Relaxed structures: HfGeO4

In HfGeO4, every Hf atom was replaced by Si, Ti, Zr or W. Each began in the structure of HfGeO4, and the atoms and the lattice relaxed within its symmetry.

HfGeO4 (P-4m2), unstable to distortion according to a learned potential, relaxed in PBE (GPAW):
{"group": "P-4m2", "cell": {"a": 3.463, "c": 5.448}, "sites": [["Ge", "1a", 0, 0, 0], ["Hf", "1c", 0.5, 0.5, 0.5], ["O", "2g", 0, 0.5, 0.3194], ["O", "2g", 0, 0.5, 0.841]]}

TiGeO4 (P-4m2), unstable to distortion according to a learned potential, relaxed in PBE (GPAW) (doubtful):
{"group": "P-4m2", "cell": {"a": 3.323, "c": 5.565}, "sites": [["Ge", "1a", 0, 0, 0], ["O", "2g", 0, 0.5, 0.348], ["O", "2g", 0, 0.5, 0.8478], ["Ti", "1c", 0.5, 0.5, 0.5]]}

TiGeO4 (P-4m2), held on the lattice of HfGeO4, relaxed in PBE (GPAW):
{"group": "P-4m2", "cell": {"a": 3.463, "c": 5.448}, "sites": [["Ge", "1a", 0, 0, 0], ["O", "2g", 0, 0.5, 0.3532], ["O", "2g", 0, 0.5, 0.8491], ["Ti", "1c", 0.5, 0.5, 0.5]]}
